Relaxed structures: Ba8Pt3Pd2

One point defect at a time was put into Ba8Pt3Pd2: Pd vacancy; Pt vacancy (site 1 of 2); Pd-on-Pt antisite (site 2 of 2). The perfect cell has 26 atoms. Its lattice was held, and the atoms relaxed.

Ba8Pt3Pd2 (C2/m), relaxed in PBEsol:
{"group": "C2/m", "cell": {"a": 14.445, "b": 9.008, "c": 7.62, "beta": 90.05}, "sites": [["Ba", "4i", 0.1155, 0.5, 0.3348], ["Ba", "4i", 0.1158, 0, 0.33], ["Ba", "8j", 0.1258, 0.2423, 0.8351], ["Pd", "4i", 0.2471, 0.5, 0.004], ["Pt", "2a", 0, 0, 0], ["Pt", "4h", 0, 0.2532, 0.5]]}

Ba8Pt3Pd2 (C2/m), relaxed in r2SCAN+rVV10:
{"group": "C2/m", "cell": {"a": 14.751, "b": 9.072, "c": 7.68, "beta": 90.05}, "sites": [["Ba", "4i", 0.1144, 0.5, 0.3337], ["Ba", "4i", 0.116, 0, 0.3287], ["Ba", "8j", 0.1262, 0.2413, 0.8343], ["Pd", "4i", 0.2447, 0.5, 0.0037], ["Pt", "2a", 0, 0, 0], ["Pt", "4h", 0, 0.2522, 0.5]]}

A neutral Pd vacancy in Ba8Pt3Pd2 (C2/m), 26-atom cell, relaxed in r2SCAN:
25
Lattice="0 -9.1496 0 -7.445 4.5748 -7.7521 7.4576 -4.5748 -7.7456" pbc="T T T"
Ba 1.769 -9.15 -12.935
Ba 1.683 -4.575 -12.917
Pt 0.005 -6.845 -11.624
Pt 0.005 -2.304 -11.624
Ba -1.736 -4.575 -10.372
Ba -1.684 0 -10.272
Ba 1.815 -6.905 -9.052
Ba 1.815 -2.245 -9.052
Ba -5.556 -2.356 -9.033
Ba -5.556 2.356 -9.033
Pd -3.645 -4.575 -7.784
Pt 0.059 -9.15 -7.736
Pt -7.382 -4.575 -7.739
Pd 3.612 -4.575 -7.726
Pd -3.795 0 -7.71
Ba -1.87 -6.942 -6.481
Ba -1.87 -2.208 -6.481
Ba 5.643 -11.608 -6.449
Ba 5.643 -6.691 -6.449
Ba 1.724 -4.575 -5.161
Ba 1.639 -9.15 -5.149
Pt -0.01 -6.838 -3.871
Pt -0.01 -2.312 -3.871
Ba -1.633 -4.575 -2.672
Ba -1.73 0 -2.506

A neutral Pd vacancy in Ba8Pt3Pd2 (C2/m), 26-atom cell, relaxed in PBEsol:
25
Lattice="0 -9.0077 0 -7.2142 4.5039 -7.6211 7.2308 -4.5039 -7.619" pbc="T T T"
Ba 1.686 -4.504 -12.687
Ba 1.745 -9.008 -12.646
Pt 0.005 -6.723 -11.427
Pt 0.005 -2.285 -11.427
Ba -1.728 -4.504 -10.196
Ba -1.662 0 -10.163
Ba 1.729 -6.8 -8.871
Ba -5.368 -2.249 -8.907
Ba 1.729 -2.208 -8.871
Ba -5.368 2.249 -8.907
Pd -3.704 -4.504 -7.659
Pt -7.008 -4.504 -7.611
Pd 3.52 -4.504 -7.611
Pd -3.543 0 -7.579
Pt -0.054 0 -7.602
Ba 5.518 -11.431 -6.38
Ba -1.829 -6.772 -6.36
Ba 5.518 -6.585 -6.38
Ba -1.829 -2.236 -6.36
Ba 1.585 -9.008 -5.075
Ba 1.695 -4.504 -5.085
Pt -0.016 -6.711 -3.807
Pt -0.016 -2.297 -3.807
Ba -1.63 -4.504 -2.6
Ba -1.65 0 -2.454

A neutral Pd vacancy in Ba8Pt3Pd2 (C2/m), 26-atom cell, relaxed in r2SCAN+rVV10:
25
Lattice="0 -9.0719 0 -7.3672 4.536 -7.6814 7.3836 -4.536 -7.6788" pbc="T T T"
Ba 1.768 -9.072 -12.805
Ba 1.692 -4.536 -12.802
Pt 0.008 -6.785 -11.521
Pt 0.008 -2.287 -11.521
Ba -1.731 -4.536 -10.271
Ba -1.688 0 -10.204
Ba 1.799 -6.847 -8.963
Ba -5.501 -2.318 -8.953
Ba 1.799 -2.225 -8.963
Ba -5.501 2.318 -8.953
Pt 0.033 -9.072 -7.666
Pt -7.297 -4.536 -7.672
Pd -3.64 -4.536 -7.711
Pd 3.594 -4.536 -7.665
Pd -3.719 0 -7.643
Ba 5.589 -11.489 -6.403
Ba -1.847 -6.862 -6.418
Ba 5.589 -6.655 -6.403
Ba -1.847 -2.21 -6.418
Ba 1.647 -9.072 -5.103
Ba 1.722 -4.536 -5.116
Pt -0.008 -6.777 -3.836
Pt -0.008 -2.295 -3.836
Ba -1.64 -4.536 -2.629
Ba -1.724 0 -2.502

A neutral Pt vacancy (site 1 of 2) in Ba8Pt3Pd2 (C2/m), 26-atom cell, relaxed in r2SCAN:
{"group": "C2/m", "cell": {"a": 21.496, "b": 9.15, "c": 14.903, "beta": 133.87}, "sites": [["Ba", "4i", 0.1616, 0.5, 0.0487], ["Ba", "4i", 0.1617, 0, 0.0458], ["Ba", "4i", 0.1655, 0.5, 0.5543], ["Ba", "4i", 0.1666, 0, 0.5555], ["Ba", "8j", 0.0854, 0.2589, 0.7114], ["Ba", "8j", 0.0874, 0.249, 0.2235], ["Pd", "4i", 0.0012, 0.5, 0.2511], ["Pd", "4i", 0.0019, 0, 0.2559], ["Pt", "2d", 0, 0.5, 0.5], ["Pt", "8j", 0.2443, 0.2511, 0.2438]]}

A neutral Pt vacancy (site 1 of 2) in Ba8Pt3Pd2 (C2/m), 26-atom cell, relaxed in PBEsol:
{"group": "C2/m", "cell": {"a": 20.988, "b": 9.008, "c": 14.445, "beta": 133.44}, "sites": [["Ba", "4i", 0.1626, 0.5, 0.0462], ["Ba", "4i", 0.1635, 0, 0.0455], ["Ba", "4i", 0.1679, 0.5, 0.5553], ["Ba", "4i", 0.1691, 0, 0.5549], ["Ba", "8j", 0.0846, 0.2501, 0.2189], ["Ba", "8j", 0.0852, 0.2562, 0.7093], ["Pd", "4i", 0.0011, 0.5, 0.2556], ["Pd", "4i", 0.0018, 0, 0.2552], ["Pt", "2d", 0, 0.5, 0.5], ["Pt", "8j", 0.2431, 0.2519, 0.2425]]}

A neutral Pt vacancy (site 1 of 2) in Ba8Pt3Pd2 (C2/m), 26-atom cell, relaxed in r2SCAN+rVV10:
{"group": "C2/m", "cell": {"a": 21.286, "b": 9.072, "c": 14.751, "beta": 133.81}, "sites": [["Ba", "4i", 0.1617, 0.5, 0.0471], ["Ba", "4i", 0.1626, 0, 0.0453], ["Ba", "4i", 0.1667, 0.5, 0.5541], ["Ba", "4i", 0.1672, 0, 0.5543], ["Ba", "8j", 0.0855, 0.2573, 0.7106], ["Ba", "8j", 0.0862, 0.2495, 0.2212], ["Pd", "4i", 0.0012, 0.5, 0.2529], ["Pd", "4i", 0.0016, 0, 0.2555], ["Pt", "2d", 0, 0.5, 0.5], ["Pt", "8j", 0.2441, 0.2514, 0.2436]]}

A neutral Pd-on-Pt antisite (site 2 of 2) in Ba8Pt3Pd2 (C2/m), 26-atom cell, relaxed in r2SCAN:
26
Lattice="0 -9.1496 0 -7.445 4.5748 -7.7521 7.4576 -4.5748 -7.7456" pbc="T T T"
Ba 1.719 -9.148 -12.966
Ba 1.695 -4.573 -12.903
Pt 0.009 -6.844 -11.623
Pt 0.009 -2.302 -11.623
Ba -1.677 -4.573 -10.344
Ba -1.7 0.001 -10.28
Ba 1.886 -6.95 -9.027
Ba -5.537 -2.389 -9.008
Ba 1.895 -2.187 -9.041
Ba -5.56 2.38 -9.036
Pd 3.839 -9.142 -7.783
Pd -3.61 -4.579 -7.784
Pt 0.008 -9.148 -7.744
Pd 3.624 -4.567 -7.712
Pd -3.829 -0.004 -7.718
Ba 5.578 -11.525 -6.467
Ba -1.902 -6.964 -6.493
Ba 5.569 -6.762 -6.454
Ba -1.878 -2.195 -6.465
Ba 1.733 -9.179 -5.233
Ba 1.706 -4.554 -5.172
Pd 0.003 -6.851 -3.874
Pt 0.003 -2.312 -3.874
Ba -1.7 -4.554 -2.577
Ba -1.727 -0.029 -2.515
Pt -0.002 0.002 -0.005

A neutral Pd-on-Pt antisite (site 2 of 2) in Ba8Pt3Pd2 (C2/m), 26-atom cell, relaxed in PBEsol:
26
Lattice="0 -9.0077 0 -7.2142 4.5039 -7.6211 7.2308 -4.5039 -7.619" pbc="T T T"
Ba 1.685 -9.006 -12.725
Ba 1.682 -4.502 -12.684
Pt 0.012 -6.726 -11.43
Pt 0.012 -2.277 -11.43
Ba -1.658 -4.502 -10.177
Ba -1.66 0.002 -10.135
Ba 1.82 -6.818 -8.871
Ba -5.379 -2.327 -8.852
Ba 1.826 -2.179 -8.881
Ba -5.398 2.321 -8.877
Pd 3.665 -9.002 -7.652
Pt 0.011 -9.005 -7.614
Pd -3.554 -4.507 -7.65
Pd 3.574 -4.498 -7.587
Pd -3.652 -0.003 -7.591
Ba 5.419 -11.322 -6.368
Ba -1.827 -6.831 -6.389
Ba 5.413 -6.682 -6.358
Ba -1.808 -2.183 -6.364
Ba 1.695 -9.035 -5.117
Ba 1.69 -4.486 -5.08
Pd 0.004 -6.731 -3.81
Pt 0.004 -2.29 -3.81
Ba -1.682 -4.486 -2.54
Ba -1.687 -0.027 -2.503
Pt -0.003 -9.005 -0.006

A neutral Pd-on-Pt antisite (site 2 of 2) in Ba8Pt3Pd2 (C2/m), 26-atom cell, relaxed in r2SCAN+rVV10:
26
Lattice="0 -9.0719 0 -7.3672 4.536 -7.6814 7.3836 -4.536 -7.6788" pbc="T T T"
Ba 1.723 -9.07 -12.835
Ba 1.703 -4.534 -12.792
Pt 0.012 -6.782 -11.52
Pt 0.012 -2.285 -11.52
Ba -1.678 -4.534 -10.249
Ba -1.698 0.002 -10.205
Ba 1.871 -2.184 -8.959
Ba -5.508 2.346 -8.953
Ba 1.863 -6.875 -8.947
Ba -5.487 -2.353 -8.929
Pt 0.011 -9.07 -7.675
Pd 3.775 -9.065 -7.709
Pd -3.597 -4.539 -7.707
Pd -3.762 -0.003 -7.654
Pd 3.616 -4.529 -7.65
Ba 5.529 -11.411 -6.412
Ba -1.871 -6.889 -6.433
Ba 5.521 -6.72 -6.4
Ba -1.851 -2.19 -6.408
Ba 1.734 -9.1 -5.168
Ba 1.71 -4.518 -5.128
Pd 0.004 -6.791 -3.84
Pt 0.004 -2.297 -3.84
Ba -1.702 -4.518 -2.552
Ba -1.726 -0.028 -2.512
Pt -0.003 0.002 -0.005
